Relaxed structures: Nb2InC

In Nb2InC, a fraction x of the In atoms was replaced by Al. Every composition used one cell of 12 atoms with 3 of these sites, and the atoms and the lattice relaxed.

Nb6AlIn2C3 (Cm), relaxed in PBEsol (our DFT code):
{"group": "Cm", "cell": {"a": 5.41, "b": 9.371, "c": 7.367, "beta": 104.16}, "sites": [["Al", "2a", 0.0606, 0.5, 0.6816], ["C", "2a", 0.3919, 0, 0.1772], ["C", "4b", 0.3932, 0.3331, 0.179], ["In", "4b", 0.0599, 0.1666, 0.6796], ["Nb", "2a", 0.0005, 0, 0.0093], ["Nb", "2a", 0.2806, 0.5, 0.3478], ["Nb", "4b", 0.0043, 0.3341, 0.0093], ["Nb", "4b", 0.2835, 0.1657, 0.3474]]}

Nb6AlIn2C3 (Cm), relaxed in BEEF-vdW (VASP):
{"group": "Cm", "cell": {"a": 5.46, "b": 9.458, "c": 7.457, "beta": 104.12}, "sites": [["Al", "2a", 0.0607, 0.5, 0.6819], ["C", "2a", 0.3917, 0, 0.1769], ["C", "4b", 0.3933, 0.3331, 0.179], ["In", "4b", 0.06, 0.1667, 0.6797], ["Nb", "2a", 0.2798, 0.5, 0.3473], ["Nb", "2a", 0.5, 0.5, 0.0099], ["Nb", "4b", 0.0049, 0.3344, 0.0099], ["Nb", "4b", 0.2835, 0.1654, 0.3467]]}

Nb6AlIn2C3 (Cm), relaxed in HSE06 (our DFT code):
{"group": "Cm", "cell": {"a": 5.416, "b": 9.383, "c": 7.4, "beta": 104.11}, "sites": [["Al", "2a", 0.0607, 0.5, 0.6821], ["C", "2a", 0.3919, 0, 0.177], ["C", "4b", 0.3931, 0.3331, 0.1788], ["In", "4b", 0.0601, 0.1667, 0.6798], ["Nb", "2a", 0.0005, 0, 0.0101], ["Nb", "2a", 0.2802, 0.5, 0.3471], ["Nb", "4b", 0.0047, 0.3343, 0.0101], ["Nb", "4b", 0.2832, 0.1657, 0.3464]]}

Nb6Al2InC3 (Cm), relaxed in PBEsol (our DFT code):
{"group": "Cm", "cell": {"a": 5.372, "b": 9.305, "c": 7.288, "beta": 104.22}, "sites": [["Al", "4b", 0.3937, 0.1667, 0.6812], ["C", "2a", 0.2271, 0.5, 0.1796], ["C", "4b", 0.2255, 0.1664, 0.1775], ["In", "2a", 0.3933, 0.5, 0.6792], ["Nb", "2a", 0.1194, 0, 0.3513], ["Nb", "2a", 0.3379, 0, 0.0052], ["Nb", "4b", 0.1161, 0.3322, 0.3517], ["Nb", "4b", 0.3336, 0.3324, 0.0051]]}

Nb6Al2InC3 (Cm), relaxed in BEEF-vdW (VASP):
{"group": "Cm", "cell": {"a": 5.415, "b": 9.38, "c": 7.363, "beta": 104.19}, "sites": [["Al", "4b", 0.3938, 0.1666, 0.6813], ["C", "2a", 0.2272, 0.5, 0.1797], ["C", "4b", 0.2254, 0.1663, 0.1773], ["In", "2a", 0.3934, 0.5, 0.6793], ["Nb", "2a", 0.1198, 0, 0.3511], ["Nb", "2a", 0.3387, 0, 0.0052], ["Nb", "4b", 0.1158, 0.3319, 0.3518], ["Nb", "4b", 0.3332, 0.3321, 0.0051]]}

Nb2AlC (started in Cm), relaxed in PBEsol (our DFT code):
{"group": "R3m", "cell": {"a": 3.081, "c": 20.905}, "sites": [["Al", "3a", 0, 0, 0.4398], ["C", "3a", 0, 0, 0.6073], ["Nb", "3a", 0, 0, 0.2146], ["Nb", "3a", 0, 0, 0.9999]]}

Nb2AlC (started in Cm), relaxed in BEEF-vdW (VASP):
{"group": "R3m", "cell": {"a": 3.102, "c": 21.076}, "sites": [["Al", "3a", 0, 0, 0.4398], ["C", "3a", 0, 0, 0.6074], ["Nb", "3a", 0, 0, 0.0001], ["Nb", "3a", 0, 0, 0.2144]]}

Nb2AlC (Cm), relaxed in HSE06 (our DFT code):
{"group": "Cm", "cell": {"a": 5.336, "b": 3.082, "c": 7.209, "beta": 104.27}, "sites": [["Al", "2a", 0.0603, 0.5, 0.6811], ["C", "2a", 0.3926, 0, 0.1779], ["Nb", "2a", 0.0002, 0, 0.0004], ["Nb", "2a", 0.2854, 0.5, 0.3561]]}
